Crystal record: WIrO4 (Pmmm)

The starting structure is that of IrO2 (P4_2/mnm), with 1/2 of the Ir replaced by W in one ordered arrangement.

VASP relaxed the cell in PBE, with PBE PAW potentials (O, W_sv, Ir), a 520 eV cutoff, Gaussian smearing of 0.1 eV. A copy was also relaxed with the machine-learned potential MACE-MPA-0.

Computing times, on virtual CPUs of a shared server
Method | k-points | One run
PBE (VASP) | 11×5×5 | 3.5 min on 2 CPUs
r2SCAN (VASP) | 11×5×5 | 5.7 min on 4 CPUs
MACE-MPA-0 | n/a | under 1 s on 1 CPU
One run is the wall time to compute the 12-atom cell from scratch, at fixed geometry with those k-points, plus any analysis of its bands, orbitals and charges, which differs between methods.

The density of states is a broadened average over interpolated bands, and can be 20% or more from the value at the Fermi level itself. The k-mesh alone can make changes of about 3% in the density of states, so its trend here is hardly resolved.

data_WIrO4
_symmetry_space_group_name_H-M 'Pmmm'
_symmetry_Int_Tables_number 47
_cell_length_a 3.024
_cell_length_b 6.69
_cell_length_c 6.725
_cell_angle_alpha 90
_cell_angle_beta 90
_cell_angle_gamma 90
loop_
_atom_site_label
_atom_site_fract_x
_atom_site_fract_y
_atom_site_fract_z
O1 0 0.2913 0
O2 0.5 0.5 0.3013
O3 0 0.1991 0.5
O4 0.5 0 0.2082
W1 0 0 0
W2 0.5 0 0.5
Ir1 0.5 0.5 0
Ir2 0 0.5 0.5

Property | PBE | MACE-MPA-0
Formation energy (eV/atom) | −1.296 | n/a
Volume per atom (Å³) | 11.34 | 11.70
Bulk modulus (GPa) | n/a | 211
Density of states within 0.4 eV of E_F (states/eV per atom) | 0.48 | n/a

It has no band gap in PBE, and the states at the Fermi level are mainly W d and Ir d.

At 0 K, MACE-MPA-0 finds no imaginary vibration in a supercell of 24 atoms.